Relaxed structures: Mo3VS6Se2

One point defect at a time was put into Mo3VS6Se2: S vacancy (site 6 of 6); Se vacancy (site 2 of 2); Mo vacancy (next to 2 S and 4 Se). The perfect cell has 24 atoms. Its lattice was held, and the atoms relaxed.

Mo3VS6Se2 (Cm), relaxed in r2SCAN+D3(BJ):
{"group": "Cm", "cell": {"a": 25.207, "b": 3.204, "c": 5.557, "beta": 102.51}, "sites": [["Mo", "2a", 0.1249, 0, 0.7851], ["Mo", "2a", 0.125, 0.5, 0.2962], ["Mo", "2a", 0.3751, 0, 0.7108], ["S", "2a", 0.0622, 0, 0.3952], ["S", "2a", 0.1878, 0, 0.5191], ["S", "2a", 0.3141, 0.5, 0.4767], ["S", "2a", 0.3151, 0, 0.9901], ["S", "2a", 0.4352, 0, 0.1088], ["S", "2a", 0.436, 0.5, 0.5957], ["Se", "2a", 0.0567, 0.5, 0.8912], ["Se", "2a", 0.1931, 0.5, 0.0246], ["V", "2a", 0.3751, 0.5, 0.2066]]}

Mo3VS6Se2 (Cm), relaxed in rVV10:
{"group": "Cm", "cell": {"a": 25.427, "b": 3.253, "c": 5.64, "beta": 102.52}, "sites": [["Mo", "2a", 0.1249, 0, 0.785], ["Mo", "2a", 0.125, 0.5, 0.2966], ["Mo", "2a", 0.3751, 0, 0.7103], ["S", "2a", 0.0618, 0, 0.3951], ["S", "2a", 0.1881, 0, 0.5191], ["S", "2a", 0.3137, 0.5, 0.4766], ["S", "2a", 0.3148, 0, 0.9899], ["S", "2a", 0.4355, 0, 0.1085], ["S", "2a", 0.4364, 0.5, 0.5958], ["Se", "2a", 0.0559, 0.5, 0.891], ["Se", "2a", 0.1938, 0.5, 0.0251], ["V", "2a", 0.3751, 0.5, 0.207]]}

A neutral S vacancy (site 6 of 6) in Mo3VS6Se2 (Cm), 24-atom cell, spin-polarized, relaxed in r2SCAN+D3(BJ):
23
Lattice="0 -6.4074 0 1.1347 -3.2037 -5.4395 11.4879 -1.6019 5.1845" pbc="T T T"
S 2.512 -8 -4.141
S 2.512 -4.817 -4.141
V 3.851 -3.205 -3.1
V 3.803 -6.409 -2.983
Se 8.151 -9.611 -2.114
Se 8.152 -6.405 -2.118
S 1.928 -6.409 -1.517
S 4.704 -3.205 -0.991
S 4.871 -6.409 -0.881
Mo 3.188 -4.822 -0.259
Mo 3.188 -1.589 -0.259
Mo 9.413 -9.609 0.066
Mo 9.408 -6.407 0.065
S 7.713 -8.011 0.624
S 7.712 -4.801 0.621
S 10.745 -8.007 1.256
S 10.742 -4.806 1.257
S 4.321 -4.811 1.818
S 4.321 -1.599 1.818
Mo 8.856 -8.008 2.724
Mo 8.851 -4.804 2.722
Se 10.306 -6.403 4.006
Se 10.303 -3.206 4.007

A neutral S vacancy (site 6 of 6) in Mo3VS6Se2 (Cm), 24-atom cell, spin-polarized, relaxed in rVV10:
23
Lattice="0 -6.5057 0 1.1549 -3.2529 -5.5202 11.5837 -1.6264 5.2388" pbc="T T T"
S 2.531 -8.129 -4.215
S 2.531 -4.887 -4.215
V 3.89 -3.256 -3.162
V 3.842 -6.508 -3.037
Se 8.217 -9.757 -2.157
Se 8.219 -6.502 -2.162
S 1.935 -6.508 -1.551
S 4.723 -3.256 -1.029
S 4.925 -6.508 -0.909
Mo 3.213 -4.902 -0.272
Mo 3.214 -1.609 -0.272
Mo 9.505 -9.755 0.058
Mo 9.498 -6.504 0.057
S 7.779 -8.133 0.62
S 7.778 -4.873 0.618
S 10.855 -8.128 1.264
S 10.853 -4.878 1.265
S 4.36 -4.887 1.834
S 4.36 -1.624 1.834
Mo 8.937 -8.129 2.752
Mo 8.932 -4.877 2.75
Se 10.415 -6.5 4.057
Se 10.412 -3.254 4.059

A neutral Se vacancy (site 2 of 2) in Mo3VS6Se2 (Cm), 24-atom cell, relaxed in r2SCAN+D3(BJ):
23
Lattice="0 -6.4074 0 1.1347 -3.2037 -5.4395 11.4879 -1.6019 5.1845" pbc="T T T"
S 2.484 -8.01 -4.188
S 2.486 -4.806 -4.188
V 3.76 -6.411 -3.029
V 3.758 -3.202 -3.029
Se 8.163 -9.61 -2.11
Se 8.188 -6.406 -2.149
S 1.916 -6.407 -1.545
S 1.915 -3.206 -1.545
S 4.854 -6.408 -0.93
S 4.851 -3.205 -0.93
Mo 3.188 -4.806 -0.286
Mo 3.187 -1.603 -0.29
Mo 9.441 -9.61 0.038
Mo 9.421 -6.407 0.067
S 7.737 -8.044 0.652
S 7.737 -4.769 0.652
S 10.752 -7.997 1.257
S 10.752 -4.816 1.257
S 4.246 -4.807 1.855
S 4.243 -1.602 1.854
Mo 8.875 -7.967 2.747
Mo 8.875 -4.846 2.747
Se 10.316 -3.203 4.022

A neutral Se vacancy (site 2 of 2) in Mo3VS6Se2 (Cm), 24-atom cell, relaxed in rVV10:
23
Lattice="0 -6.5057 0 1.1549 -3.2529 -5.5202 11.5837 -1.6264 5.2388" pbc="T T T"
S 2.505 -8.133 -4.258
S 2.508 -4.881 -4.258
V 3.798 -6.509 -3.078
V 3.795 -3.252 -3.078
Se 8.226 -9.757 -2.159
Se 8.253 -6.504 -2.197
S 1.926 -6.506 -1.575
S 1.924 -3.255 -1.574
S 4.908 -6.507 -0.948
S 4.905 -3.255 -0.948
Mo 3.216 -4.881 -0.299
Mo 3.217 -1.628 -0.302
Mo 9.531 -9.757 0.024
Mo 9.509 -6.504 0.054
S 7.801 -8.165 0.644
S 7.801 -4.843 0.644
S 10.861 -8.12 1.26
S 10.861 -4.888 1.26
S 4.288 -4.881 1.876
S 4.284 -1.627 1.875
Mo 8.955 -8.087 2.771
Mo 8.955 -4.921 2.771
Se 10.423 -3.251 4.068

A neutral Mo vacancy (next to 2 S and 4 Se) in Mo3VS6Se2 (Cm), 24-atom cell, relaxed in r2SCAN+D3(BJ) (doubtful: the cell, or its vacuum, may be too small for this result):
23
Lattice="0 -6.4074 0 1.1347 -3.2037 -5.4395 11.4879 -1.6019 5.1845" pbc="T T T"
S 2.533 -8.009 -4.189
S 2.534 -4.807 -4.187
V 3.812 -6.407 -3.038
V 3.796 -3.205 -3.032
S 1.978 -6.41 -1.562
S 1.95 -3.202 -1.544
S 4.898 -6.411 -0.939
S 4.892 -3.201 -0.939
Mo 3.23 -4.805 -0.297
Mo 3.23 -1.604 -0.291
Mo 9.345 -9.695 0.117
Mo 9.344 -6.323 0.116
S 7.556 -4.805 0.314
S 7.671 -8.009 0.552
S 10.667 -8.009 1.224
S 10.375 -4.805 1.564
S 4.286 -4.811 1.845
S 4.301 -1.598 1.853
Mo 8.777 -8.009 2.684
Se 7.206 -6.234 3.205
Se 7.205 -3.375 3.205
Se 10.376 -6.779 4.219
Se 10.376 -2.831 4.219

A neutral Mo vacancy (next to 2 S and 4 Se) in Mo3VS6Se2 (Cm), 24-atom cell, relaxed in rVV10 (doubtful: the cell, or its vacuum, may be too small for this result):
23
Lattice="0 -6.5057 0 1.1549 -3.2529 -5.5202 11.5837 -1.6264 5.2388" pbc="T T T"
S 2.554 -8.13 -4.261
S 2.556 -4.881 -4.259
V 3.851 -6.505 -3.09
V 3.832 -3.254 -3.084
S 1.99 -6.508 -1.594
S 1.958 -3.251 -1.576
S 4.951 -6.509 -0.959
S 4.944 -3.25 -0.96
Mo 3.258 -4.878 -0.311
Mo 3.258 -1.628 -0.305
Mo 9.44 -9.842 0.109
Mo 9.44 -6.422 0.109
S 7.622 -4.879 0.303
S 7.74 -8.132 0.549
S 10.781 -8.132 1.236
S 10.49 -4.879 1.568
S 4.327 -4.885 1.863
S 4.343 -1.622 1.872
Mo 8.854 -8.132 2.71
Se 7.241 -6.341 3.244
Se 7.239 -3.416 3.244
Se 10.473 -6.855 4.257
Se 10.472 -2.905 4.256
